Orthorhombic MgHg4STe4 from first principles

The starting structure is that of MgHg4Te5 (I-4m2), with 1/5 of the Te replaced by S in one ordered arrangement.

We optimised the atoms and lattice with plane-wave r2SCAN in VASP, keeping the symmetry. We then ran the hybrid HSE06 (VASP) on the result. For comparison we relaxed it with PBEsol (VASP) and the machine-learned potential PET-OMAD-S.

Computing times, on virtual CPUs of a shared Intel Xeon server
Method | k-points | One run
r2SCAN (VASP) | 6×6×6 | 4.2 min on 12 CPUs
PBEsol (VASP) | 6×6×6 | 2.8 min on 2 CPUs
HSE06 (VASP) | 3×3×3 | 4.5 min on 16 CPUs
PET-OMAD-S | n/a | under 1 s on 1 CPU
One run is the wall time to compute the 10-atom cell from scratch, at fixed geometry with those k-points, plus any analysis of its bands, orbitals and charges, which differs between methods.

Spin-orbit coupling is left out of the properties listed below, though the crystal holds Hg and Te. The formation energy's elemental references include the S8 molecule.

Band gap (eV): r2SCAN gives 0.00, HSE06 gives 0.30, PBEsol gives 0.00
Formation energy (eV/atom): r2SCAN gives −0.399, PBEsol gives −0.318, PET-OMAD-S gives −0.315
Volume per atom (Å³): r2SCAN gives 32.83, PBEsol gives 32.06, PET-OMAD-S gives 32.08

It has no band gap in r2SCAN.

At 0 K, PET-OMAD-S finds a vibration that is very soft or unstable.

The crystal is orthorhombic (Imm2). Its primitive cell in fractional coordinates:
a, b, c = 4.548, 4.571, 16.119 Å; α, β, γ = 98.15°, 81.89°, 90°
Mg 0.4888 0.5112 0.0223
S 0.955 0.545 0.0899
Te 0.7527 0.7473 0.4947
Te 0.1459 0.3541 0.7082
Te 0.5393 0.9607 0.9214
Te 0.3593 0.1407 0.2815
Hg 0.912 0.088 0.176
Hg 0.3058 0.6942 0.3884
Hg 0.699 0.301 0.6021
Hg 0.0923 0.9077 0.8155

Mg has 2 S at 2.51 and 2 Te at 2.79 Å.